Relaxed structures: Zr9Pd11

Hydrostatic pressure was applied to Zr9Pd11. The atoms and the lattice relaxed at each pressure.

Zr9Pd11 (I4/m), unstable to distortion according to a learned potential, relaxed in r2SCAN (VASP):
{"group": "I4/m", "cell": {"a": 10.398, "c": 6.817}, "sites": [["Pd", "2b", 0, 0, 0.5], ["Pd", "4d", 0, 0.5, 0.25], ["Pd", "16i", 0.1145, 0.2256, 0.2104], ["Zr", "2a", 0, 0, 0], ["Zr", "8h", 0.0837, 0.7447, 0.5], ["Zr", "8h", 0.094, 0.6919, 0]]}

Zr9Pd11 (I4/m), unstable to distortion according to a learned potential, relaxed in PBEsol (VASP):
{"group": "I4/m", "cell": {"a": 10.299, "c": 6.758}, "sites": [["Pd", "2b", 0, 0, 0.5], ["Pd", "4d", 0, 0.5, 0.25], ["Pd", "16i", 0.1141, 0.2246, 0.2117], ["Zr", "2a", 0, 0, 0], ["Zr", "8h", 0.0825, 0.7426, 0.5], ["Zr", "8h", 0.0943, 0.6928, 0]]}

Zr9Pd11 (I4/m), at 4 GPa, relaxed in r2SCAN (VASP):
{"group": "I4/m", "cell": {"a": 10.305, "c": 6.764}, "sites": [["Pd", "2b", 0, 0, 0.5], ["Pd", "4d", 0, 0.5, 0.25], ["Pd", "16i", 0.1138, 0.2243, 0.2114], ["Zr", "2a", 0, 0, 0], ["Zr", "8h", 0.0833, 0.7436, 0.5], ["Zr", "8h", 0.0944, 0.692, 0]]}

Zr9Pd11 (I4/m), at 4 GPa, relaxed in PBEsol (VASP):
{"group": "I4/m", "cell": {"a": 10.207, "c": 6.711}, "sites": [["Pd", "2b", 0, 0, 0.5], ["Pd", "4d", 0, 0.5, 0.25], ["Pd", "16i", 0.1134, 0.2231, 0.2127], ["Zr", "2a", 0, 0, 0], ["Zr", "8h", 0.0824, 0.7415, 0.5], ["Zr", "8h", 0.0948, 0.6928, 0]]}

Zr9Pd11 (I4/m), at 8 GPa, relaxed in r2SCAN (VASP):
{"group": "I4/m", "cell": {"a": 10.219, "c": 6.72}, "sites": [["Pd", "2b", 0, 0, 0.5], ["Pd", "4d", 0, 0.5, 0.25], ["Pd", "16i", 0.1132, 0.2231, 0.2124], ["Zr", "2a", 0, 0, 0], ["Zr", "8h", 0.083, 0.7425, 0.5], ["Zr", "8h", 0.0947, 0.6921, 0]]}

Zr9Pd11 (I4/m), at 8 GPa, relaxed in PBEsol (VASP):
{"group": "I4/m", "cell": {"a": 10.122, "c": 6.672}, "sites": [["Pd", "2b", 0, 0, 0.5], ["Pd", "4d", 0, 0.5, 0.25], ["Pd", "16i", 0.1127, 0.2217, 0.2136], ["Zr", "2a", 0, 0, 0], ["Zr", "8h", 0.0823, 0.7404, 0.5], ["Zr", "8h", 0.0953, 0.6926, 0]]}

Zr9Pd11 (I4/m), at 16 GPa, relaxed in r2SCAN (VASP):
{"group": "I4/m", "cell": {"a": 10.067, "c": 6.647}, "sites": [["Pd", "2b", 0, 0, 0.5], ["Pd", "4d", 0, 0.5, 0.25], ["Pd", "16i", 0.112, 0.2208, 0.2138], ["Zr", "2a", 0, 0, 0], ["Zr", "8h", 0.0828, 0.7405, 0.5], ["Zr", "8h", 0.0956, 0.6919, 0]]}

Zr9Pd11 (I4/m), at 16 GPa, relaxed in PBEsol (VASP):
{"group": "I4/m", "cell": {"a": 9.963, "c": 6.617}, "sites": [["Pd", "2b", 0, 0, 0.5], ["Pd", "4d", 0, 0.5, 0.25], ["Pd", "16i", 0.1113, 0.2189, 0.215], ["Zr", "2a", 0, 0, 0], ["Zr", "8h", 0.0826, 0.7381, 0.5], ["Zr", "8h", 0.0965, 0.692, 0]]}
